Relaxed structures: MoAl12

Films of MoAl12 with (001) faces were cut to different thicknesses. Each has the bulk's composition, and bare surfaces. The in-plane lattice was held at the bulk's, and all atoms relaxed.

The (001) surface of MoAl12 (Im-3), 3.8 Å film, relaxed in PBE (VASP):
13
Lattice="7.5844 0 0 0 7.5844 0 0 0 15.9095" pbc="T T F"
Al 1.337 0 6.579
Al 6.247 0 6.579
Al 3.792 1.434 6.594
Al 3.792 6.15 6.594
Al 1.496 2.433 7.955
Al 6.089 2.433 7.955
Mo 3.792 3.792 7.955
Al 1.496 5.152 7.955
Al 6.089 5.152 7.955
Al 1.337 0 9.33
Al 6.247 0 9.33
Al 3.792 1.434 9.316
Al 3.792 6.15 9.316

The (001) surface of MoAl12 (Im-3), 7.6 Å film, relaxed in PBE (VASP):
26
Lattice="7.5844 0 0 0 7.5844 0 0 0 19.7015" pbc="T T F"
Al 1.327 0 6.733
Al 6.257 0 6.733
Al 3.792 1.43 6.687
Al 3.792 6.155 6.687
Al 1.456 2.428 7.895
Al 6.128 2.428 7.895
Al 1.456 5.156 7.895
Al 6.128 5.156 7.895
Mo 3.792 3.792 7.981
Al 3.792 1.47 9.442
Al 3.792 6.115 9.442
Al 1.419 0 9.46
Al 6.166 0 9.46
Al 2.374 3.792 10.241
Al 5.211 3.792 10.241
Al 0 2.323 10.26
Al 0 5.262 10.26
Mo 0 0 11.721
Al 2.336 1.364 11.807
Al 5.249 1.364 11.807
Al 2.336 6.22 11.807
Al 5.249 6.22 11.807
Al 0 2.363 13.015
Al 2.465 3.792 12.969
Al 5.119 3.792 12.969
Al 0 5.222 13.015

The (001) surface of MoAl12 (Im-3), 11.4 Å film, relaxed in PBE (VASP):
39
Lattice="7.5844 0 0 0 7.5844 0 0 0 23.4935" pbc="T T F"
Al 1.317 0 6.709
Al 6.268 0 6.709
Al 3.792 1.411 6.728
Al 3.792 6.173 6.728
Al 1.461 2.421 7.923
Al 6.124 2.421 7.923
Al 1.461 5.163 7.923
Al 6.124 5.163 7.923
Mo 3.792 3.792 8.005
Al 1.433 0 9.444
Al 6.152 0 9.444
Al 3.792 1.475 9.45
Al 3.792 6.109 9.45
Al 0 2.334 10.313
Al 2.372 3.792 10.295
Al 5.213 3.792 10.295
Al 0 5.25 10.313
Mo 0 0 11.747
Al 2.321 1.418 11.747
Al 5.263 1.418 11.747
Al 2.321 6.166 11.747
Al 5.263 6.166 11.747
Al 0 2.334 13.181
Al 2.372 3.792 13.198
Al 5.213 3.792 13.198
Al 0 5.25 13.181
Al 1.433 0 14.049
Al 6.152 0 14.049
Al 3.792 1.475 14.043
Al 3.792 6.109 14.043
Mo 3.792 3.792 15.489
Al 1.461 2.421 15.57
Al 6.124 2.421 15.57
Al 1.461 5.163 15.57
Al 6.124 5.163 15.57
Al 1.317 0 16.784
Al 6.268 0 16.784
Al 3.792 1.411 16.766
Al 3.792 6.173 16.766
